Relaxed structures: Mg8Si8SeO23

A second Se atom was put on O sites at different distances from the first, in Se-doped MgSiO3. All runs used one cell of 40 atoms, in which the atoms and the lattice relaxed.

Mg8Si8SeO23 (Pm), relaxed in HSE06:
{"group": "Pm", "cell": {"a": 6.87, "b": 7.242, "c": 6.913, "beta": 91.2}, "sites": [["Mg", "1a", 0.1623, 0, 0.7342], ["Mg", "1a", 0.2409, 0, 0.2839], ["Mg", "1a", 0.7284, 0, 0.2555], ["Mg", "1a", 0.7621, 0, 0.7093], ["Mg", "1b", 0.2628, 0.5, 0.2176], ["Mg", "1b", 0.2878, 0.5, 0.7373], ["Mg", "1b", 0.7688, 0.5, 0.7178], ["Mg", "1b", 0.7919, 0.5, 0.2352], ["O", "1a", 0.0593, 0, 0.0424], ["O", "1a", 0.5646, 0, 0.5043], ["O", "1a", 0.9643, 0, 0.4495], ["O", "1b", 0.0364, 0.5, 0.5726], ["O", "1b", 0.4293, 0.5, 0.463], ["O", "1b", 0.5385, 0.5, 0.0766], ["O", "1b", 0.9299, 0.5, 0.9682], ["O", "2c", 0.0489, 0.3071, 0.2597], ["O", "2c", 0.2432, 0.3194, 0.9637], ["O", "2c", 0.2498, 0.2028, 0.5478], ["O", "2c", 0.4473, 0.213, 0.2521], ["O", "2c", 0.5444, 0.3213, 0.7512], ["O", "2c", 0.7505, 0.3069, 0.4599], ["O", "2c", 0.7576, 0.2194, 0.0672], ["O", "2c", 0.9536, 0.2029, 0.7517], ["Se", "1a", 0.4661, 0, 0.8945], ["Si", "2c", 0.0008, 0.2566, 0.0058], ["Si", "2c", 0.0037, 0.2629, 0.5], ["Si", "2c", 0.4972, 0.2592, 0.4985], ["Si", "2c", 0.5065, 0.2757, 0.0115]]}

Mg8Si8SeO23 (Pm), relaxed in PBEsol:
{"group": "Pm", "cell": {"a": 6.904, "b": 7.261, "c": 6.942, "beta": 91.17}, "sites": [["Mg", "1a", 0.1617, 0, 0.7348], ["Mg", "1a", 0.2404, 0, 0.2829], ["Mg", "1a", 0.7274, 0, 0.2561], ["Mg", "1a", 0.7606, 0, 0.7135], ["Mg", "1b", 0.2634, 0.5, 0.218], ["Mg", "1b", 0.2873, 0.5, 0.7363], ["Mg", "1b", 0.7698, 0.5, 0.7174], ["Mg", "1b", 0.7917, 0.5, 0.2354], ["O", "1a", 0.0597, 0, 0.0412], ["O", "1a", 0.5654, 0, 0.5055], ["O", "1a", 0.9648, 0, 0.4483], ["O", "1b", 0.0364, 0.5, 0.5724], ["O", "1b", 0.4292, 0.5, 0.4632], ["O", "1b", 0.5387, 0.5, 0.0777], ["O", "1b", 0.9291, 0.5, 0.9683], ["O", "2c", 0.0499, 0.3069, 0.2593], ["O", "2c", 0.2432, 0.3198, 0.9628], ["O", "2c", 0.2501, 0.2024, 0.549], ["O", "2c", 0.4469, 0.212, 0.2521], ["O", "2c", 0.5456, 0.3214, 0.7515], ["O", "2c", 0.7504, 0.307, 0.4587], ["O", "2c", 0.7577, 0.2184, 0.0673], ["O", "2c", 0.9526, 0.203, 0.7512], ["Se", "1a", 0.4641, 0, 0.8947], ["Si", "2c", 0.001, 0.2566, 0.0055], ["Si", "2c", 0.0036, 0.2621, 0.4995], ["Si", "2c", 0.4974, 0.2586, 0.499], ["Si", "2c", 0.5067, 0.2754, 0.0113]]}

Mg8Si8SeO23 (Pm), relaxed in r2SCAN:
{"group": "Pm", "cell": {"a": 6.881, "b": 7.258, "c": 6.925, "beta": 91.22}, "sites": [["Mg", "1a", 0.1623, 0, 0.7351], ["Mg", "1a", 0.2404, 0, 0.2847], ["Mg", "1a", 0.7283, 0, 0.2554], ["Mg", "1a", 0.7617, 0, 0.709], ["Mg", "1b", 0.2633, 0.5, 0.2168], ["Mg", "1b", 0.2883, 0.5, 0.7371], ["Mg", "1b", 0.7693, 0.5, 0.7173], ["Mg", "1b", 0.792, 0.5, 0.2347], ["O", "1a", 0.0595, 0, 0.0425], ["O", "1a", 0.5649, 0, 0.5039], ["O", "1a", 0.9641, 0, 0.449], ["O", "1b", 0.0368, 0.5, 0.5733], ["O", "1b", 0.4286, 0.5, 0.4629], ["O", "1b", 0.5384, 0.5, 0.0768], ["O", "1b", 0.9293, 0.5, 0.968], ["O", "2c", 0.0495, 0.3076, 0.2599], ["O", "2c", 0.2429, 0.3197, 0.9631], ["O", "2c", 0.2499, 0.2024, 0.5485], ["O", "2c", 0.4467, 0.2131, 0.252], ["O", "2c", 0.5449, 0.3218, 0.7513], ["O", "2c", 0.7504, 0.3075, 0.4595], ["O", "2c", 0.7578, 0.2196, 0.068], ["O", "2c", 0.9529, 0.2027, 0.7517], ["Se", "1a", 0.4662, 0, 0.8949], ["Si", "2c", 0.0007, 0.2568, 0.0056], ["Si", "2c", 0.0039, 0.2632, 0.4999], ["Si", "2c", 0.4971, 0.2594, 0.4982], ["Si", "2c", 0.5068, 0.2757, 0.0114]]}

Mg4Si4SeO11 (P1), middle pair, relaxed in HSE06:
40
Lattice="-4.8957 0.0166 -4.7772 4.8389 0.0137 -4.7206 0.0203 -8.9174 0.0317" pbc="T T T"
Si -0.074 -3.564 -9.38
O 0.086 -1.906 -8.994
O -0.973 -4.091 -8.051
O -0.995 -8.787 -8.024
Si -2.376 -3.678 -7.148
Si -2.474 -0.25 -7.103
Mg -0.288 -7.253 -6.955
Se 2.147 -6.268 -7.01
Mg -0.241 -1.983 -7.016
O -2.494 -7.517 -6.596
O 0.985 -0.553 -6.195
O 1.02 -3.42 -6.085
O -1.435 -3.595 -5.736
O 3.484 -3.444 -5.666
O -1.418 -0.835 -5.701
O 3.318 -0.553 -5.661
O -0.32 -7.493 -5.049
Mg -2.735 -2.129 -4.853
Mg 2.178 -2.009 -4.886
Si -4.847 -0.189 -4.779
Mg 2.751 -7.501 -4.75
Si -0.111 -3.684 -4.711
Si -0.058 -0.188 -4.718
Mg -2.295 -7.335 -4.641
O 0.222 -2.073 -4.235
O -3.464 -4.017 -3.912
O -3.315 -8.858 -3.806
O 1.446 -8.77 -3.758
Se 1.393 -5.316 -3.697
O -1.016 -4.046 -3.344
O -0.956 -8.895 -3.176
O -2.307 -2.088 -2.857
O 2.588 -2.063 -2.907
Si -2.497 -3.862 -2.494
Si -2.437 -0.473 -2.465
Mg 0.365 -7.402 -2.341
Mg -0.244 -2.169 -2.287
O 1.072 -3.43 -1.417
O 0.993 -0.72 -1.426
O -0.079 -7.479 -0.394

Mg4Si4SeO11 (P1), middle pair, relaxed in PBEsol:
40
Lattice="-4.9133 0.0058 -4.8044 4.8569 0.0149 -4.7481 0.0094 -8.7954 0.0232" pbc="T T T"
Si -0.071 -3.574 -9.434
O 0.087 -1.907 -9.042
O -0.998 -8.636 -8.081
O -0.956 -4.125 -8.079
Si -2.387 -3.674 -7.191
Mg -0.229 -1.965 -7.057
Si -2.479 -0.242 -7.15
Mg -0.373 -7.049 -6.992
Se 2.128 -6.234 -7.033
O -2.517 -7.37 -6.66
O 0.987 -0.527 -6.232
O 1.014 -3.395 -6.132
O -1.451 -3.597 -5.763
O 3.487 -3.435 -5.687
O -1.42 -0.829 -5.746
O 3.34 -0.531 -5.682
O -0.378 -7.335 -5.072
Mg -2.74 -2.112 -4.871
Mg 2.179 -1.985 -4.916
Mg 2.775 -7.39 -4.779
Si -4.849 -0.183 -4.806
Si -0.071 -0.161 -4.753
Mg -2.39 -7.157 -4.697
Si -0.113 -3.673 -4.739
O 0.22 -2.055 -4.262
O -3.316 -8.751 -3.866
O -3.459 -4.024 -3.947
O 1.442 -8.631 -3.798
Se 1.403 -5.269 -3.751
O -1.012 -4.044 -3.352
O -0.949 -8.781 -3.189
O -2.315 -2.073 -2.863
O 2.613 -2.046 -2.933
Si -2.503 -3.843 -2.5
Si -2.445 -0.434 -2.475
Mg 0.332 -7.277 -2.382
Mg -0.249 -2.14 -2.305
O 1.069 -3.419 -1.431
O 1.002 -0.709 -1.441
O -0.052 -7.323 -0.406

Mg4Si4SeO11 (P1), middle pair, relaxed in r2SCAN:
40
Lattice="-4.906 0.0085 -4.7906 4.8446 0.017 -4.7292 0.01 -8.8775 0.0274" pbc="T T T"
Si -0.08 -3.57 -9.399
O 0.084 -1.91 -9.009
O -0.967 -4.106 -8.057
O -1.005 -8.731 -8.048
Si -2.381 -3.676 -7.164
Si -2.479 -0.25 -7.125
Mg -0.358 -7.161 -6.967
Se 2.122 -6.261 -7.017
Mg -0.241 -1.978 -7.027
O -2.514 -7.472 -6.622
O 0.985 -0.55 -6.209
O 1.016 -3.417 -6.107
O -1.443 -3.593 -5.745
O 3.488 -3.437 -5.667
O -1.419 -0.837 -5.719
O 3.326 -0.545 -5.666
O -0.365 -7.439 -5.058
Mg -2.743 -2.121 -4.864
Mg 2.17 -2.001 -4.9
Mg 2.756 -7.464 -4.765
Si -4.848 -0.192 -4.79
Mg -2.362 -7.265 -4.666
Si -0.116 -3.686 -4.719
Si -0.07 -0.172 -4.733
O 0.224 -2.08 -4.24
O -3.466 -4.026 -3.935
O -3.32 -8.833 -3.835
O 1.434 -8.72 -3.778
Se 1.4 -5.306 -3.714
O -1.021 -4.055 -3.349
O -0.969 0.008 -3.208
O -2.313 -2.091 -2.862
O 2.605 -2.054 -2.92
Si -2.508 -3.866 -2.506
Si -2.442 -0.469 -2.473
Mg 0.346 -7.358 -2.365
Mg -0.251 -2.16 -2.292
O 1.075 -3.418 -1.429
O 0.999 -0.718 -1.432
O -0.068 -7.427 -0.403
